Relaxed structures: MoSSe

In MoSSe, one Se atom in 8 (site 2 of 4) was replaced by Sb or I. All runs used one cell of 24 atoms, in which the atoms and the lattice relaxed.

Sb substituting for Se (site 2 of 4) in MoSSe (Pm), 1 in 8, relaxed in PBE+D3(BJ) (VASP):
24
Lattice="-5.5831 3.2254 -0.0002 5.5831 3.2254 0.0002 -0.0002 -3.2254 -12.3656" pbc="T T T"
Se 1.852 -1.613 -10.894
Se -0.925 -0.003 -10.892
Se 4.658 0.003 -10.891
Se 1.856 1.613 -10.89
Mo 0.932 0.001 -9.172
Mo -1.864 1.613 -9.192
Mo 3.719 1.613 -9.177
Mo 0.932 3.224 -9.172
S -0.936 0.009 -7.664
S -3.714 1.613 -7.658
S -0.936 3.217 -7.664
S 1.859 1.613 -7.649
Sb -1.87 1.613 -5.047
Se 3.719 1.613 -4.783
S 0.933 -0.001 -4.645
S 0.933 3.227 -4.645
Mo -0.885 -0.01 -3.092
Mo -3.773 1.613 -3.092
Mo 1.826 1.613 -3.116
Mo -0.885 3.235 -3.092
S -4.641 3.24 -1.546
S 0.942 3.21 -1.546
Se -1.863 1.613 -1.448
Se -1.874 4.838 -1.42

I substituting for Se (site 2 of 4) in MoSSe (Pm), 1 in 8, relaxed in PBE+D3(BJ) (VASP):
24
Lattice="-5.5774 3.2208 -0.0022 5.5774 3.2208 0.0022 -0.0048 -3.2208 -12.5551" pbc="T T T"
Se 1.852 -1.61 -11.064
Se -0.932 0.002 -11.065
Se 4.645 -0.002 -11.062
Se 1.85 1.61 -11.072
Mo 0.926 0.003 -9.353
Mo -1.866 1.61 -9.35
Mo 3.708 1.61 -9.356
Mo 0.926 3.218 -9.353
S -0.931 -0.008 -7.83
S -3.735 1.61 -7.827
S 1.852 1.61 -7.817
S -0.931 3.229 -7.83
I -1.861 1.61 -5.096
Se 3.712 1.61 -4.804
S 0.937 0.003 -4.678
S 0.937 3.218 -4.678
Mo -0.868 -0.024 -3.111
Mo -3.79 1.61 -3.112
Mo 1.818 1.61 -3.114
Mo -0.868 3.245 -3.111
Se -1.865 1.61 -1.46
S -4.645 3.215 -1.549
S 0.933 3.226 -1.546
Se -1.861 4.831 -1.425
